Computed properties of CuMn2Al3 (P4/mmm)

CuMn2Al3 was derived from RuFe2Al3 (P4/mmm) by replacing Fe by Mn, then replacing Ru by Cu.

PBEsol: plane-wave DFT (VASP), gave the structure
SevenNet-0: machine-learned potential, relaxed for itself

Computing times, on virtual CPUs of a shared Intel Xeon server
Method | k-points | One run
PBEsol (VASP) | 12×12×4 | not given
SevenNet-0 | n/a | under 1 s on 1 CPU
PBEsol+DMFT (w2dynamics) | 18×18×6 | 7.5 min on 8 CPUs
One run is the wall time to compute the 6-atom cell from scratch, at fixed geometry with those k-points, plus any analysis of its bands, orbitals and charges, which differs between methods. DMFT's k-points and times are for primitive cells, which can have fewer atoms, and one run covers its bands and all the iterations of its loop.

The formation energy's elemental references include antiferromagnetic fcc Mn. The anisotropy is the energy with the spins across an axis, as a mean over such directions, less that with them along it. Here that axis is the crystal's main axis of symmetry. It is the spin-orbit part alone, with no dipolar or shape energy, for a perfectly ordered crystal at 0 K, from the magnetic force theorem on a finer k-mesh than the one listed (in the first method, 23×23×7). In tests on 17 metals, PBEsol gave the measured sign for 16, but came within a factor of two for only 10. Bulk CuMn2Al3 was computed with parallel spins. At its relaxed geometry under PBEsol, the lower of two antiparallel starts ends within 15 meV per magnetic atom, so the true order is left open.

The crystal is tetragonal (P4/mmm). Its primitive cell in extended XYZ format, in Å:
6
Lattice="2.7714 0 0 0 2.7714 0 0 0 9.9415" pbc="T T T"
Al 1.386 1.386 4.971
Al 1.386 1.386 1.677
Al 1.386 1.386 8.265
Mn 0 0 3.303
Mn 0 0 6.638
Cu 0 0 0

At 0 K, SevenNet-0 finds no imaginary vibration in a supercell of 24 atoms.

Formation energy (eV/atom): PBEsol gives −0.245, SevenNet-0 gives −0.260
Spin moment per atom (μB): PBEsol gives 0.70
Volume per atom (Å³): PBEsol gives 12.73, SevenNet-0 gives 13.34
Magnetocrystalline anisotropy (positive for an easy axis), in meV/atom: PBEsol gives 0.108

It has no band gap in PBEsol, and the states at the Fermi level are mainly Mn d. Dynamical mean-field theory (PBEsol+DMFT in w2dynamics; U = 6 eV and J = 0.76 eV on Mn d) describes the paramagnet at 600 K. Such results depend on U and J. The paramagnet is a bad metal, in which d electrons of Mn scatter too strongly to form quasiparticles, so it has no mass enhancement. It has unscreened d moments of up to 2.1 μB.